Relaxed structures: Ga2BiSe4

In Ga2BiSe4, every Ga atom was replaced by Al or In. Each began in the structure of Ga2BiSe4, and the atoms and the lattice relaxed within its symmetry.

Al2BiSe4 (P4/nnc), relaxed in r2SCAN (VASP):
{"group": "P4/nnc", "origin": 2, "cell": {"a": 7.914, "c": 12.493}, "sites": [["Al", "4c", 0.25, 0.75, 0.25], ["Al", "4d", 0.25, 0.75, 0], ["Bi", "4e", 0.25, 0.25, 0.1242], ["Se", "16k", 0.0853, 0.5881, 0.3747]]}

Al2BiSe4 (P4/nnc), relaxed in PBEsol (VASP):
{"group": "P4/nnc", "origin": 2, "cell": {"a": 7.737, "c": 12.426}, "sites": [["Al", "4c", 0.25, 0.75, 0.25], ["Al", "4d", 0.25, 0.75, 0], ["Bi", "4e", 0.25, 0.25, 0.1238], ["Se", "16k", 0.0747, 0.5882, 0.3747]]}

Al2BiSe4 (P4/nnc), relaxed in LDA (CP2K):
{"group": "P4/nnc", "origin": 2, "cell": {"a": 7.661, "c": 12.324}, "sites": [["Al", "4c", 0.25, 0.75, 0.25], ["Al", "4d", 0.25, 0.75, 0], ["Bi", "4e", 0.25, 0.25, 0.124], ["Se", "16k", 0.0728, 0.5895, 0.3747]]}

In2BiSe4 (P4/nnc), relaxed in PBEsol (VASP):
{"group": "P4/nnc", "origin": 2, "cell": {"a": 7.815, "c": 13.561}, "sites": [["Bi", "4e", 0.25, 0.25, 0.1327], ["In", "4c", 0.25, 0.75, 0.25], ["In", "4d", 0.25, 0.75, 0], ["Se", "16k", 0.0626, 0.5774, 0.3743]]}

In2BiSe4 (P4/nnc), relaxed in LDA (CP2K):
{"group": "P4/nnc", "origin": 2, "cell": {"a": 7.701, "c": 13.464}, "sites": [["Bi", "4e", 0.25, 0.25, 0.1327], ["In", "4c", 0.25, 0.75, 0.25], ["In", "4d", 0.25, 0.75, 0], ["Se", "16k", 0.0576, 0.5788, 0.3743]]}

Al2BiSe4 (P4/nnc), held on the lattice of Ga2BiSe4, relaxed in r2SCAN (VASP):
{"group": "P4/nnc", "origin": 2, "cell": {"a": 7.871, "c": 12.64}, "sites": [["Al", "4c", 0.25, 0.75, 0.25], ["Al", "4d", 0.25, 0.75, 0], ["Bi", "4e", 0.25, 0.25, 0.1253], ["Se", "16k", 0.0842, 0.5892, 0.3747]]}

Al2BiSe4 (P4/nnc), held on the lattice of Ga2BiSe4, relaxed in PBEsol (VASP):
{"group": "P4/nnc", "origin": 2, "cell": {"a": 7.711, "c": 12.506}, "sites": [["Al", "4c", 0.25, 0.75, 0.25], ["Al", "4d", 0.25, 0.75, 0], ["Bi", "4e", 0.25, 0.25, 0.1245], ["Se", "16k", 0.0738, 0.5889, 0.3747]]}

Al2BiSe4 (P4/nnc), held on the lattice of Ga2BiSe4, relaxed in LDA (CP2K):
{"group": "P4/nnc", "origin": 2, "cell": {"a": 7.626, "c": 12.434}, "sites": [["Al", "4c", 0.25, 0.75, 0.25], ["Al", "4d", 0.25, 0.75, 0], ["Bi", "4e", 0.25, 0.25, 0.1249], ["Se", "16k", 0.0717, 0.5905, 0.3747]]}
